Relaxed structures: Zr5Ga3

Films of Zr5Ga3 with (101) faces were cut to different thicknesses. Each has the bulk's composition, and bare surfaces. The in-plane lattice was held at the bulk's, and all atoms relaxed.

Zr5Ga3 (I4/mcm), relaxed in PBEsol:
{"group": "I4/mcm", "cell": {"a": 10.789, "c": 5.319}, "sites": [["Ga", "4a", 0, 0, 0.25], ["Ga", "8h", 0.1624, 0.3376, 0.5], ["Zr", "4b", 0, 0.5, 0.25], ["Zr", "16k", 0.0801, 0.218, 0]]}

The (101) surface of Zr5Ga3 (I4/mcm), 4.8 Å film, relaxed in r2SCAN:
16
Lattice="8.1542 -0.0046 0 -0.8881 8.1057 0 0 0 17.0068" pbc="T T F"
Zr 1.237 2.18 6.772
Ga 6.887 1.244 7.211
Zr -0.578 6.792 7.157
Ga 5.301 5.135 7.266
Zr 2.429 5.024 7.411
Zr 4.286 2.451 7.506
Ga 2.7 0.024 7.666
Zr 7.446 3.798 8.473
Zr 4.438 7.47 8.534
Ga 1.918 3.143 9.341
Zr 0.332 0.716 9.501
Zr 1.301 6.249 9.595
Ga 6.584 6.133 9.741
Ga 5.885 1.918 9.796
Zr 4.308 4.481 9.85
Zr 3.381 0.986 10.234

The (101) surface of Zr5Ga3 (I4/mcm), 4.8 Å film, relaxed in PBEsol:
16
Lattice="8.0792 0 0 -0.8754 8.0316 0 0 0 17.0068" pbc="T T F"
Zr 1.231 2.175 6.819
Ga 6.815 1.235 7.211
Ga 5.252 5.083 7.25
Zr -0.566 6.735 7.18
Zr 2.408 4.993 7.416
Zr 4.224 2.43 7.531
Ga 2.693 0.006 7.649
Zr 7.373 3.773 8.478
Zr 4.409 7.399 8.528
Ga 1.885 3.135 9.358
Zr 0.354 0.711 9.476
Zr 1.294 6.179 9.591
Ga 5.842 1.906 9.796
Zr 4.268 4.437 9.826
Ga 6.529 6.09 9.757
Zr 3.347 0.966 10.188

The (101) surface of Zr5Ga3 (I4/mcm), 7.2 Å film, relaxed in r2SCAN:
24
Lattice="8.1542 -0.0046 0 -0.8881 8.1057 0 0 0 19.3922" pbc="T T F"
Zr 1.313 2.037 6.802
Ga 5.166 5.094 7.143
Ga 6.851 1.174 7.203
Zr 2.408 5.134 7.249
Zr -0.746 6.821 7.302
Zr 4.242 2.329 7.482
Ga 1.857 8.006 7.798
Zr 7.449 3.831 8.111
Zr 4.499 7.445 8.785
Ga 1.895 3.232 9.302
Zr 0.36 0.767 9.542
Ga 5.944 1.977 9.696
Zr 1.38 5.984 9.696
Zr 4.458 4.401 9.85
Ga 6.742 6.194 10.09
Zr 3.382 1.137 10.608
Zr 7.623 3.674 11.282
Ga 3.338 6.678 11.595
Zr 6.478 0.324 11.91
Zr 2.441 3.961 12.09
Zr 0.423 6.914 12.143
Ga 0.973 1.546 12.249
Ga 5.047 2.792 12.189
Zr 5.617 5.486 12.59

The (101) surface of Zr5Ga3 (I4/mcm), 7.2 Å film, relaxed in PBEsol:
24
Lattice="8.0792 0 0 -0.8754 8.0316 0 0 0 19.3922" pbc="T T F"
Zr 1.293 2.043 6.85
Ga 6.752 1.188 7.214
Ga 5.098 5.07 7.164
Zr 2.351 5.107 7.28
Zr -0.723 6.769 7.327
Zr 4.156 2.339 7.534
Ga 1.856 7.938 7.811
Zr 7.366 3.833 8.155
Zr 4.457 7.372 8.786
Ga 1.872 3.206 9.324
Zr 0.357 0.761 9.522
Ga 5.882 1.953 9.696
Zr 1.37 5.931 9.696
Zr 4.42 4.363 9.87
Ga 6.687 6.134 10.068
Zr 3.344 1.124 10.606
Zr 7.59 3.632 11.237
Ga 3.313 6.631 11.582
Zr 6.452 0.28 11.858
Zr 2.43 3.94 12.065
Zr 0.445 6.817 12.112
Ga 0.986 1.512 12.228
Ga 5.027 2.736 12.178
Zr 5.593 5.432 12.542

The (101) surface of Zr5Ga3 (I4/mcm), 9.5 Å film, relaxed in r2SCAN:
32
Lattice="8.1542 -0.0046 0 -0.8881 8.1057 0 0 0 21.7776" pbc="T T F"
Zr 1.318 2.056 6.762
Ga 5.203 5.108 7.094
Ga 6.89 1.235 7.207
Zr 2.438 5.106 7.227
Zr -0.725 6.862 7.257
Zr 4.285 2.365 7.433
Ga 1.867 8.048 7.764
Zr 7.487 3.906 8.202
Zr 4.531 7.45 8.693
Ga 1.96 3.282 9.286
Zr 0.419 0.835 9.535
Zr 1.435 6.033 9.645
Ga 5.963 2.001 9.676
Zr 4.498 4.479 9.874
Ga 6.769 6.196 10.089
Zr 3.407 1.112 10.433
Zr 7.597 3.636 11.345
Ga 3.348 6.658 11.688
Zr 6.507 0.269 11.903
Ga 5.041 2.747 12.102
Zr 0.527 6.825 12.133
Zr 2.431 3.917 12.242
Ga 0.89 1.47 12.492
Zr 5.585 5.404 13.085
Zr 3.517 0.842 13.576
Ga 0.095 4.81 14.014
Zr 6.719 2.383 14.344
Zr 2.687 5.996 14.521
Ga 4.115 3.513 14.571
Zr -0.476 7.752 14.55
Ga 4.914 7.746 14.684
Zr 1.532 2.697 15.015

The (101) surface of Zr5Ga3 (I4/mcm), 9.5 Å film, relaxed in PBEsol:
32
Lattice="8.0792 0 0 -0.8754 8.0316 0 0 0 21.7776" pbc="T T F"
Zr 1.283 2.05 6.843
Ga 5.095 5.058 7.134
Ga 6.77 1.23 7.231
Zr 2.343 5.075 7.262
Zr 7.328 6.788 7.349
Zr 4.18 2.341 7.488
Ga 1.841 7.96 7.801
Zr 7.389 3.886 8.227
Zr 4.46 7.374 8.73
Ga 1.91 3.256 9.324
Zr 0.395 0.817 9.535
Ga 5.89 1.987 9.685
Zr 1.408 5.968 9.673
Zr 4.433 4.433 9.889
Ga 6.686 6.13 10.129
Zr 3.355 1.112 10.456
Zr 7.551 3.599 11.322
Ga 3.345 6.612 11.649
Zr 6.473 0.278 11.888
Ga 5.015 2.724 12.093
Zr 0.543 6.774 12.105
Zr 2.432 3.894 12.243
Ga 0.916 1.455 12.453
Zr 5.57 5.369 13.048
Zr 3.517 0.825 13.551
Ga 0.11 4.783 13.976
Zr 6.726 2.37 14.289
Zr 2.702 5.955 14.429
Ga 4.136 3.481 14.547
Zr -0.391 7.668 14.516
Ga 4.936 7.685 14.644
Zr 1.543 2.661 14.935

The (101) surface of Zr5Ga3 (I4/mcm), 11.9 Å film, relaxed in r2SCAN:
40
Lattice="8.1542 -0.0046 0 -0.8881 8.1057 0 0 0 24.1629" pbc="T T F"
Zr 1.293 2.027 6.749
Ga 5.191 5.103 7.091
Ga 6.863 1.194 7.211
Zr 2.436 5.076 7.212
Zr -0.726 6.848 7.224
Zr 4.269 2.355 7.416
Ga 1.86 8.043 7.765
Zr 7.471 3.88 8.162
Zr 4.517 7.425 8.725
Ga 1.923 3.263 9.277
Zr 0.376 0.803 9.535
Zr 1.4 6.019 9.62
Ga 5.932 1.978 9.665
Zr 4.462 4.438 9.84
Ga 6.748 6.151 10.075
Zr 3.353 1.117 10.47
Zr 7.643 3.598 11.29
Ga 3.302 6.66 11.657
Zr 6.461 0.265 11.889
Ga 5.04 2.748 12.081
Zr 0.514 6.797 12.081
Zr 2.418 3.892 12.274
Ga 0.964 1.448 12.506
Zr 5.603 5.427 12.873
Zr 3.601 0.894 13.693
Ga 0.084 4.82 14.088
Zr 6.782 2.356 14.323
Ga 4.179 3.551 14.498
Zr -0.356 7.594 14.543
Zr 2.724 6.007 14.627
Ga 5.001 7.811 14.886
Zr 1.592 2.739 15.438
Zr 5.902 5.287 16.001
Ga 2.495 0.165 16.398
Zr 4.733 1.939 16.747
Zr 0.699 5.57 16.939
Zr 7.637 0.412 16.951
Ga 3.297 4.392 16.952
Ga 7.365 3.153 17.072
Zr 3.841 7.051 17.414

The (101) surface of Zr5Ga3 (I4/mcm), 11.9 Å film, relaxed in PBEsol:
40
Lattice="8.0792 0 0 -0.8754 8.0316 0 0 0 24.1629" pbc="T T F"
Zr 1.272 2.043 6.854
Ga 5.102 5.067 7.146
Ga 6.754 1.206 7.252
Zr 2.357 5.059 7.264
Zr -0.734 6.788 7.339
Zr 4.175 2.351 7.481
Ga 1.848 7.972 7.814
Zr 7.387 3.867 8.204
Zr 4.46 7.366 8.773
Ga 1.891 3.252 9.338
Zr 0.362 0.803 9.556
Ga 5.862 1.977 9.689
Zr 1.389 5.973 9.66
Zr 4.418 4.416 9.87
Ga 6.681 6.105 10.119
Zr 3.308 1.115 10.496
Zr 7.583 3.578 11.288
Ga 3.291 6.618 11.661
Zr 6.433 0.275 11.886
Ga 5 2.731 12.081
Zr 0.529 6.754 12.081
Zr 2.403 3.89 12.276
Ga 0.97 1.454 12.502
Zr 5.562 5.391 12.875
Zr 3.577 0.874 13.667
Ga 0.092 4.768 14.044
Zr 6.738 2.335 14.293
Ga 4.157 3.506 14.474
Zr -0.34 7.524 14.503
Zr 2.711 5.943 14.607
Ga 4.98 7.728 14.825
Zr 1.587 2.697 15.39
Zr 5.871 5.227 15.959
Ga 2.473 0.165 16.349
Zr 4.712 1.87 16.681
Zr 0.7 5.502 16.824
Zr 7.6 0.356 16.898
Ga 3.294 4.31 16.911
Ga 7.311 3.085 17.017
Zr 3.844 6.982 17.309
